Relaxed structures: Ca2Cu3ZnGe4

One point defect at a time was put into Ca2Cu3ZnGe4: Cu vacancy (5-fold site); Ge-on-Cu antisite (5-fold site); B interstitial. The perfect cell has 30 atoms. Its lattice was held, and the atoms relaxed.

A neutral Cu vacancy (5-fold site) in Ca2Cu3ZnGe4 (P-4m2), 30-atom cell, relaxed in r2SCAN:
29
Lattice="4.11 4.11 0 8.22 -4.11 0 0 0 -10.4162" pbc="T T T"
Ge 2.053 0.004 -8.986
Ge 6.167 -0.004 -8.986
Ge 10.275 0 -8.965
Ca 8.22 -2.055 -7.867
Ca 4.108 2.058 -7.806
Ca 8.222 2.052 -7.806
Cu 2.037 0.02 -6.599
Cu 6.183 -0.02 -6.599
Cu 10.275 0 -6.562
Ge 8.231 -4.02 -5.154
Ge 10.183 -2.068 -5.151
Ge 6.258 -2.042 -5.151
Ge 8.209 -0.09 -5.154
Ge 4.11 0 -5.239
Ge 6.165 2.055 -5.241
Cu 8.246 2.028 -3.851
Cu 4.084 2.082 -3.851
Ca 2.049 0.007 -2.608
Ca 6.171 -0.007 -2.608
Ca 10.275 0 -2.617
Ge 4.105 -2.048 -1.45
Ge 4.115 2.048 -1.45
Ge 8.22 -2.055 -1.441
Zn 6.156 -2.067 -0.006
Zn 10.284 -2.043 -0.006
Cu 4.11 0 0
Cu 8.229 0.003 -0.013
Cu 12.321 -0.003 -0.013
Zn 6.165 2.055 -0.001

A neutral Cu vacancy (5-fold site) in Ca2Cu3ZnGe4 (P-4m2), 30-atom cell, relaxed in PBEsol:
29
Lattice="4.0834 4.0834 0 8.1669 -4.0834 0 0 0 -10.3523" pbc="T T T"
Cu 4.083 0 -10.347
Zn 6.125 2.042 -10.348
Ge 2.036 0.009 -8.928
Ge 6.131 -0.009 -8.928
Ge 10.209 0 -8.916
Ca 8.167 -2.042 -7.812
Ca 4.082 2.044 -7.767
Ca 8.169 2.039 -7.767
Cu 2.019 0.025 -6.556
Cu 6.148 -0.025 -6.556
Cu 10.209 0 -6.529
Ge 4.083 0 -5.202
Ge 6.125 2.042 -5.205
Ge 8.172 -3.994 -5.107
Ge 6.216 -2.036 -5.105
Ge 10.118 -2.048 -5.105
Ge 8.162 -0.089 -5.107
Cu 8.19 2.018 -3.814
Cu 4.06 2.065 -3.814
Ca 2.047 -0.006 -2.582
Ca 6.119 0.006 -2.582
Ca 10.209 0 -2.592
Ge 8.167 -2.042 -1.528
Ge 4.086 -2.04 -1.429
Ge 4.08 2.04 -1.429
Cu 8.161 -4.058 -0.024
Zn 6.157 -2.053 -0.02
Zn 10.177 -2.031 -0.02
Cu 8.173 -0.025 -0.024

A neutral Ge-on-Cu antisite (5-fold site) in Ca2Cu3ZnGe4 (P-4m2), 30-atom cell, relaxed in r2SCAN:
30
Lattice="4.11 4.11 0 8.22 -4.11 0 0 0 -10.4162" pbc="T T T"
Zn 6.086 -2.07 -10.398
Cu 8.239 0.06 -10.403
Zn 2.134 2.07 -10.398
Cu 4.091 4.05 -10.403
Ge 2.042 0.008 -8.985
Ge 6.178 -0.008 -8.985
Ge 10.275 0 -8.949
Ca 4.081 -2.029 -7.87
Ca 4.139 2.029 -7.87
Ca 8.22 -2.055 -7.809
Cu 2.063 -0.006 -6.606
Cu 6.157 0.006 -6.606
Cu 10.275 0 -6.577
Ge 6.073 -2.034 -5.259
Ge 8.199 0.089 -5.269
Ge 2.147 2.034 -5.259
Ge 4.131 4.021 -5.269
Ge 4.11 0 -5.209
Ge 6.165 2.055 -5.202
Ge 8.22 -2.055 -3.783
Cu 4.093 -2.043 -3.809
Cu 4.128 2.043 -3.809
Ca 2.077 -0.021 -2.578
Ca 6.143 0.021 -2.578
Ca 10.275 0 -2.567
Ge 4.093 -2.04 -1.454
Ge 4.127 2.04 -1.454
Ge 8.22 -2.055 -1.294
Cu 4.11 0 -0.002
Zn 6.165 2.055 -0.005

A neutral Ge-on-Cu antisite (5-fold site) in Ca2Cu3ZnGe4 (P-4m2), 30-atom cell, relaxed in PBEsol:
30
Lattice="4.0834 4.0834 0 8.1669 -4.0834 0 0 0 -10.3523" pbc="T T T"
Zn 6.039 -2.056 -10.332
Cu 8.185 0.066 -10.338
Zn 2.128 2.056 -10.332
Cu 4.065 4.017 -10.338
Ge 2.029 0.007 -8.93
Ge 6.138 -0.007 -8.93
Ge 10.209 0 -8.893
Ca 4.055 -2.015 -7.822
Ca 8.167 -2.042 -7.769
Ca 4.112 2.015 -7.822
Cu 2.051 -0.008 -6.573
Cu 6.116 0.008 -6.573
Cu 10.209 0 -6.542
Ge 6.043 -2.021 -5.231
Ge 4.083 0 -5.178
Ge 8.146 0.08 -5.24
Ge 2.124 2.021 -5.231
Ge 6.125 2.042 -5.172
Ge 4.104 4.003 -5.24
Cu 4.07 -2.032 -3.786
Cu 4.097 2.032 -3.786
Ge 8.167 -2.042 -3.74
Ca 2.06 -0.019 -2.561
Ca 6.106 0.019 -2.561
Ca 10.209 0 -2.548
Ge 4.064 -2.024 -1.45
Ge 4.103 2.024 -1.45
Ge 8.167 -2.042 -1.263
Cu 4.083 0 -0.002
Zn 6.125 2.042 -0.004

A neutral B interstitial in Ca2Cu3ZnGe4 (P-4m2), 30-atom cell, relaxed in r2SCAN:
31
Lattice="4.11 4.11 0 8.22 -4.11 0 0 0 -10.4162" pbc="T T T"
Ge 10.201 -0.153 -9.035
Ge 6.24 0.021 -9.035
Ge 2.055 -0.066 -8.904
B 8.22 -0.066 -8.307
Ca 8.13 -2.544 -7.694
Ca 4.2 -1.698 -7.694
Ca 4.11 1.989 -7.729
Cu 9.708 -0.108 -6.715
Cu 6.732 -0.025 -6.715
Cu 2.055 -0.066 -6.502
Ge 6.165 -2.121 -5.285
Ge 10.227 -2.081 -5.188
Ge 4.215 -0.012 -5.202
Ge 6.213 1.948 -5.188
Ge 4.005 3.989 -5.202
Ge 8.22 -0.066 -4.833
Cu 8.131 -2.233 -3.796
Cu 4.199 -2.009 -3.796
Cu 4.11 1.989 -3.84
Ca 2.055 -0.066 -2.641
Ca 10.267 -0.117 -2.509
Ca 6.173 -0.015 -2.509
Ge 8.199 -2.169 -1.443
Ge 4.11 1.989 -1.448
Ge 8.242 2.036 -1.443
Cu 8.22 -0.066 -0.062
Zn 6.165 -2.121 -0.021
Cu 4.049 -0.042 -0.008
Zn 2.046 1.871 -0.038
Zn 6.174 2.106 -0.038
Cu 4.171 4.02 -0.008

A neutral B interstitial in Ca2Cu3ZnGe4 (P-4m2), 30-atom cell, relaxed in PBEsol:
31
Lattice="4.0834 4.0834 0 8.1669 -4.0834 0 0 0 -10.3523" pbc="T T T"
Ge 10.155 -0.159 -8.98
Ge 6.179 0.027 -8.98
Ge 2.042 -0.066 -8.849
B 8.167 -0.066 -8.234
Ca 8.08 -2.517 -7.659
Ca 4.17 -1.699 -7.659
Ca 4.083 1.976 -7.69
Cu 9.669 -0.112 -6.669
Cu 6.664 -0.02 -6.669
Cu 2.042 -0.066 -6.468
Ge 6.125 -2.108 -5.261
Ge 10.152 -2.079 -5.152
Ge 4.202 -0.009 -5.192
Ge 6.181 1.947 -5.152
Ge 3.965 3.961 -5.192
Ge 8.167 -0.066 -4.797
Cu 8.071 -2.229 -3.769
Cu 4.179 -1.986 -3.769
Cu 4.083 1.976 -3.82
Ca 2.042 -0.066 -2.622
Ca 10.199 -0.117 -2.489
Ca 6.135 -0.014 -2.489
Ge 8.144 -2.152 -1.433
Ge 4.083 1.976 -1.449
Ge 8.19 2.02 -1.433
Zn 6.125 -2.108 -0.004
Cu 8.167 -0.066 -0.047
Cu 4.032 -0.038 -0.002
Zn 2.034 1.86 -0.042
Zn 6.133 2.092 -0.042
Cu 4.135 3.989 -0.002
